Relaxed structures: AgSO4

Biaxial strain was applied to AgSO4 in the (010) plane. Positive strain is tensile. The atoms and the rest of the lattice relaxed, so that the only stress is the imposed one.

AgSO4 (P-1), relaxed in WC (SIESTA):
{"group": "P-1", "cell": {"a": 4.776, "b": 4.787, "c": 7.841, "alpha": 83.59, "beta": 75.6, "gamma": 69.16}, "sites": [["Ag", "1a", 0, 0, 0], ["Ag", "1g", 0, 0.5, 0.5], ["O", "2i", 0.2028, 0.2411, 0.2593], ["O", "2i", 0.2596, 0.1164, 0.7519], ["O", "2i", 0.3178, 0.7623, 0.4355], ["O", "2i", 0.3908, 0.7688, 0.107], ["S", "2i", 0.4045, 0.9176, 0.2648]]}

AgSO4 (P-1), -3% biaxial strain in the (010) plane, relaxed in r2SCAN (our DFT code):
{"group": "P-1", "cell": {"a": 4.57, "b": 4.827, "c": 7.967, "alpha": 75.5, "beta": 84.23, "gamma": 70.01}, "sites": [["Ag", "1a", 0, 0, 0], ["Ag", "1f", 0.5, 0, 0.5], ["O", "2i", 0.0884, 0.2872, 0.7551], ["O", "2i", 0.2315, 0.6164, 0.8912], ["O", "2i", 0.2435, 0.1817, 0.2644], ["O", "2i", 0.2478, 0.6787, 0.5749], ["S", "2i", 0.0801, 0.6034, 0.7389]]}

AgSO4 (P-1), -3% biaxial strain in the (010) plane, relaxed in PBEsol (our DFT code):
{"group": "P-1", "cell": {"a": 4.609, "b": 4.863, "c": 7.931, "alpha": 75.05, "beta": 84.61, "gamma": 71.45}, "sites": [["Ag", "1a", 0, 0, 0], ["Ag", "1f", 0.5, 0, 0.5], ["O", "2i", 0.096, 0.2884, 0.7589], ["O", "2i", 0.226, 0.6309, 0.8924], ["O", "2i", 0.2402, 0.1894, 0.2679], ["O", "2i", 0.2501, 0.6823, 0.5733], ["S", "2i", 0.081, 0.607, 0.7387]]}

AgSO4 (P-1), -3% biaxial strain in the (010) plane, relaxed in WC (SIESTA):
{"group": "P-1", "cell": {"a": 4.642, "b": 4.859, "c": 7.612, "alpha": 76.53, "beta": 83.56, "gamma": 70.62}, "sites": [["Ag", "1a", 0, 0, 0], ["Ag", "1f", 0.5, 0, 0.5], ["O", "2i", 0.1185, 0.2666, 0.7477], ["O", "2i", 0.2348, 0.6868, 0.5559], ["O", "2i", 0.2387, 0.6134, 0.8935], ["O", "2i", 0.2464, 0.2156, 0.2551], ["S", "2i", 0.0839, 0.5938, 0.7339]]}

AgSO4 (P-1), -1.5% biaxial strain in the (010) plane, relaxed in r2SCAN (our DFT code):
{"group": "P-1", "cell": {"a": 4.641, "b": 4.788, "c": 8.09, "alpha": 74.98, "beta": 84.23, "gamma": 69.17}, "sites": [["Ag", "1a", 0, 0, 0], ["Ag", "1f", 0.5, 0, 0.5], ["O", "2i", 0.0906, 0.2832, 0.7588], ["O", "2i", 0.2282, 0.6156, 0.8916], ["O", "2i", 0.2404, 0.176, 0.2664], ["O", "2i", 0.2505, 0.675, 0.58], ["S", "2i", 0.0805, 0.6043, 0.7401]]}

AgSO4 (P-1), -1.5% biaxial strain in the (010) plane, relaxed in PBEsol (our DFT code):
{"group": "P-1", "cell": {"a": 4.68, "b": 4.836, "c": 8.054, "alpha": 74.43, "beta": 84.61, "gamma": 70.73}, "sites": [["Ag", "1a", 0, 0, 0], ["Ag", "1f", 0.5, 0, 0.5], ["O", "2i", 0.0975, 0.2862, 0.7623], ["O", "2i", 0.2222, 0.6309, 0.8927], ["O", "2i", 0.2368, 0.1834, 0.2701], ["O", "2i", 0.2528, 0.6801, 0.5784], ["S", "2i", 0.0812, 0.6087, 0.7399]]}

AgSO4 (P-1), -1.5% biaxial strain in the (010) plane, relaxed in WC (SIESTA):
{"group": "P-1", "cell": {"a": 4.714, "b": 4.813, "c": 7.729, "alpha": 76.08, "beta": 83.56, "gamma": 69.9}, "sites": [["Ag", "1a", 0, 0, 0], ["Ag", "1f", 0.5, 0, 0.5], ["O", "2i", 0.1169, 0.2627, 0.7496], ["O", "2i", 0.2349, 0.6112, 0.893], ["O", "2i", 0.2358, 0.6845, 0.5601], ["O", "2i", 0.244, 0.2095, 0.2571], ["S", "2i", 0.0828, 0.5945, 0.7344]]}

AgSO4 (P-1), +1.5% biaxial strain in the (010) plane, relaxed in r2SCAN (our DFT code):
{"group": "P-1", "cell": {"a": 4.741, "b": 4.784, "c": 8.335, "alpha": 84.23, "beta": 73.62, "gamma": 67.04}, "sites": [["Ag", "1a", 0, 0, 0], ["Ag", "1g", 0, 0.5, 0.5], ["O", "2i", 0.1599, 0.2319, 0.2713], ["O", "2i", 0.2777, 0.0979, 0.7669], ["O", "2i", 0.3333, 0.7383, 0.4077], ["O", "2i", 0.388, 0.7764, 0.1053], ["S", "2i", 0.3931, 0.9155, 0.2561]]}

AgSO4 (P-1), +1.5% biaxial strain in the (010) plane, relaxed in PBEsol (our DFT code):
{"group": "P-1", "cell": {"a": 4.801, "b": 4.822, "c": 8.283, "alpha": 83.41, "beta": 73.35, "gamma": 68.89}, "sites": [["Ag", "1a", 0, 0, 0], ["Ag", "1h", 0.5, 0.5, 0.5], ["O", "2i", 0.0531, 0.1038, 0.2297], ["O", "2i", 0.2654, 0.2626, 0.4093], ["O", "2i", 0.4436, 0.2284, 0.7248], ["O", "2i", 0.475, 0.7842, 0.8954], ["S", "2i", 0.3562, 0.0843, 0.2564]]}

AgSO4 (P-1), +1.5% biaxial strain in the (010) plane, relaxed in WC (SIESTA):
{"group": "P-1", "cell": {"a": 4.747, "b": 4.858, "c": 7.964, "alpha": 83.57, "beta": 74.98, "gamma": 68.13}, "sites": [["Ag", "1a", 0, 0, 0], ["Ag", "1g", 0, 0.5, 0.5], ["O", "2i", 0.1926, 0.2382, 0.2617], ["O", "2i", 0.2577, 0.1156, 0.7547], ["O", "2i", 0.3207, 0.7585, 0.43], ["O", "2i", 0.3939, 0.772, 0.1059], ["S", "2i", 0.4028, 0.9173, 0.2634]]}

AgSO4 (P-1), +3% biaxial strain in the (010) plane, relaxed in r2SCAN (our DFT code):
{"group": "P-1", "cell": {"a": 4.726, "b": 4.856, "c": 8.386, "alpha": 82.59, "beta": 74.55, "gamma": 65.88}, "sites": [["Ag", "1a", 0, 0, 0], ["Ag", "1h", 0.5, 0.5, 0.5], ["O", "2i", 0.0464, 0.1034, 0.2284], ["O", "2i", 0.2608, 0.2695, 0.4006], ["O", "2i", 0.4252, 0.2267, 0.7259], ["O", "2i", 0.4931, 0.7781, 0.8972], ["S", "2i", 0.3544, 0.0879, 0.2537]]}

AgSO4 (P-1), +3% biaxial strain in the (010) plane, relaxed in PBEsol (our DFT code):
{"group": "P-1", "cell": {"a": 4.794, "b": 4.894, "c": 8.318, "alpha": 83.02, "beta": 74.56, "gamma": 67.92}, "sites": [["Ag", "1a", 0, 0, 0], ["Ag", "1h", 0.5, 0.5, 0.5], ["O", "2i", 0.0562, 0.1084, 0.2251], ["O", "2i", 0.2693, 0.2685, 0.4025], ["O", "2i", 0.4385, 0.2237, 0.7221], ["O", "2i", 0.4736, 0.7871, 0.8975], ["S", "2i", 0.3606, 0.0866, 0.2542]]}

AgSO4 (P-1), +3% biaxial strain in the (010) plane, relaxed in WC (SIESTA):
{"group": "P-1", "cell": {"a": 4.722, "b": 4.93, "c": 8.081, "alpha": 83.58, "beta": 74.37, "gamma": 67.03}, "sites": [["Ag", "1a", 0, 0, 0], ["Ag", "1g", 0, 0.5, 0.5], ["O", "2i", 0.1822, 0.2349, 0.2643], ["O", "2i", 0.2554, 0.1159, 0.7579], ["O", "2i", 0.3245, 0.7536, 0.4241], ["O", "2i", 0.3977, 0.7749, 0.1042], ["S", "2i", 0.4015, 0.9164, 0.2617]]}

AgSO4 (P-1), +3% biaxial strain in the (010) plane, other dimensions held, relaxed in r2SCAN (our DFT code):
{"group": "P-1", "cell": {"a": 4.788, "b": 4.854, "c": 8.459, "alpha": 84.23, "beta": 73.93, "gamma": 67.65}, "sites": [["Ag", "1a", 0, 0, 0], ["Ag", "1g", 0, 0.5, 0.5], ["O", "2i", 0.1658, 0.2276, 0.2739], ["O", "2i", 0.2797, 0.1001, 0.7731], ["O", "2i", 0.3378, 0.7365, 0.402], ["O", "2i", 0.3754, 0.7868, 0.106], ["S", "2i", 0.391, 0.9174, 0.2547]]}

AgSO4 (P-1), +3% biaxial strain in the (010) plane, other dimensions held, relaxed in PBEsol (our DFT code):
{"group": "P-1", "cell": {"a": 4.841, "b": 4.894, "c": 8.422, "alpha": 84.61, "beta": 73.33, "gamma": 69.33}, "sites": [["Ag", "1a", 0, 0, 0], ["Ag", "1g", 0, 0.5, 0.5], ["O", "2i", 0.1717, 0.225, 0.2786], ["O", "2i", 0.2858, 0.1036, 0.7752], ["O", "2i", 0.3287, 0.7361, 0.4039], ["O", "2i", 0.3597, 0.7948, 0.1058], ["S", "2i", 0.3849, 0.9183, 0.2557]]}

AgSO4 (P-1), +3% biaxial strain in the (010) plane, other dimensions held, relaxed in WC (SIESTA):
{"group": "P-1", "cell": {"a": 4.802, "b": 4.929, "c": 8.082, "alpha": 83.57, "beta": 75.16, "gamma": 68.57}, "sites": [["Ag", "1a", 0, 0, 0], ["Ag", "1g", 0, 0.5, 0.5], ["O", "2i", 0.1961, 0.2352, 0.2655], ["O", "2i", 0.2616, 0.1166, 0.7595], ["O", "2i", 0.3234, 0.7566, 0.425], ["O", "2i", 0.3833, 0.7829, 0.1066], ["S", "2i", 0.4004, 0.9196, 0.2625]]}
